Computed properties of TiPtRu2Si4 (Pm)

This crystal was built from TiPtNi2Si4 (Pm; itself made from PtSi by substitution) by replacing Ni by Ru.

VASP relaxed the cell in r2SCAN, with PBE PAW potentials (Si, Ti_sv, Ru_pv, Pt), a 450 eV cutoff, Gaussian smearing of 0.1 eV. That geometry also served for LDA (Quantum ESPRESSO). A copy was also relaxed with PBEsol (VASP) and the machine-learned potential MACE-MPA-0.

Computing times, on virtual CPUs of a shared Intel Xeon server
Method | k-points | One run
r2SCAN (VASP) | 8×12×7 | not given
r2SCAN (GPAW) | 8×12×7 | 9.5 min on 8 CPUs
PBEsol (VASP) | 8×12×7 | not given
LDA (Quantum ESPRESSO) | 8×12×7 | not given
LAK (VASP) | 8×12×7 | not given
MACE-MPA-0 | n/a | under 1 s on 1 CPU
One run is the wall time to compute the 8-atom cell from scratch, at fixed geometry with those k-points, plus any analysis of its bands, orbitals and charges, which differs between methods.

The density of states is a broadened average over interpolated bands, and can be 20% or more from the value at the Fermi level itself.

Property | Method and value
Formation energy (eV/atom) | r2SCAN gives −0.623, PBEsol gives −0.655, MACE-MPA-0 gives −0.614
Volume per atom (Å³) | r2SCAN gives 14.35, PBEsol gives 14.13, MACE-MPA-0 gives 14.48
Bulk modulus (GPa) | MACE-MPA-0 gives 160
Density of states at E_F (states/eV per atom) | r2SCAN gives 0.20, PBEsol gives 0.31, LDA gives 0.31

It has no band gap in r2SCAN, and the states at the Fermi level are mainly Ru d and Ti d.

At 0 K, MACE-MPA-0 finds no imaginary vibration in a supercell of 16 atoms.

The crystal is monoclinic, Pm (No. 6), with a = 5.689 Å, b = 3.112 Å, c = 6.484 Å, β = 90.4°. Its sites are Si 1a (0.677, 0, 0.919), 1b (0.343, 1/2, 0.039), 1a (0.171, 0, 0.571), 1b (0.825, 1/2, 0.467); Ti 1a (0.002, 0, 0.195); Ru 1b (0.487, 1/2, 0.691), 1b (0.994, 1/2, 0.835); Pt 1a (0.501, 0, 0.283).